Relaxed structures: MnPt6Ni5

Biaxial strain was applied to MnPt6Ni5 in the (001) plane. Positive strain is tensile. The atoms and the rest of the lattice relaxed, so that the only stress is the imposed one.

MnPt6Ni5 (P4/mmm), -1% biaxial strain in the (001) plane, spin-polarized, relaxed in PBE (VASP):
{"group": "P4/mmm", "cell": {"a": 2.711, "c": 22.118}, "sites": [["Mn", "1c", 0.5, 0.5, 0], ["Ni", "1d", 0.5, 0.5, 0.5], ["Ni", "2h", 0.5, 0.5, 0.171], ["Ni", "2h", 0.5, 0.5, 0.3352], ["Pt", "2g", 0, 0, 0.0867], ["Pt", "2g", 0, 0, 0.2531], ["Pt", "2g", 0, 0, 0.4176]]}

MnPt6Ni5 (P4/mmm), +1% biaxial strain in the (001) plane, spin-polarized, relaxed in PBE (VASP):
{"group": "P4/mmm", "cell": {"a": 2.765, "c": 21.546}, "sites": [["Mn", "1c", 0.5, 0.5, 0], ["Ni", "1d", 0.5, 0.5, 0.5], ["Ni", "2h", 0.5, 0.5, 0.1715], ["Ni", "2h", 0.5, 0.5, 0.3353], ["Pt", "2g", 0, 0, 0.0873], ["Pt", "2g", 0, 0, 0.2534], ["Pt", "2g", 0, 0, 0.4177]]}

MnPt6Ni5 (P4/mmm), +2% biaxial strain in the (001) plane, spin-polarized, relaxed in PBE (VASP):
{"group": "P4/mmm", "cell": {"a": 2.793, "c": 21.247}, "sites": [["Mn", "1c", 0.5, 0.5, 0], ["Ni", "1d", 0.5, 0.5, 0.5], ["Ni", "2h", 0.5, 0.5, 0.1717], ["Ni", "2h", 0.5, 0.5, 0.3354], ["Pt", "2g", 0, 0, 0.0876], ["Pt", "2g", 0, 0, 0.2535], ["Pt", "2g", 0, 0, 0.4178]]}

MnPt6Ni5 (P4/mmm), +2% biaxial strain in the (001) plane, other dimensions held, spin-polarized, relaxed in PBE (VASP):
{"group": "P4/mmm", "cell": {"a": 2.793, "c": 21.833}, "sites": [["Mn", "1c", 0.5, 0.5, 0], ["Ni", "1d", 0.5, 0.5, 0.5], ["Ni", "2h", 0.5, 0.5, 0.1716], ["Ni", "2h", 0.5, 0.5, 0.3354], ["Pt", "2g", 0, 0, 0.0875], ["Pt", "2g", 0, 0, 0.2535], ["Pt", "2g", 0, 0, 0.4178]]}
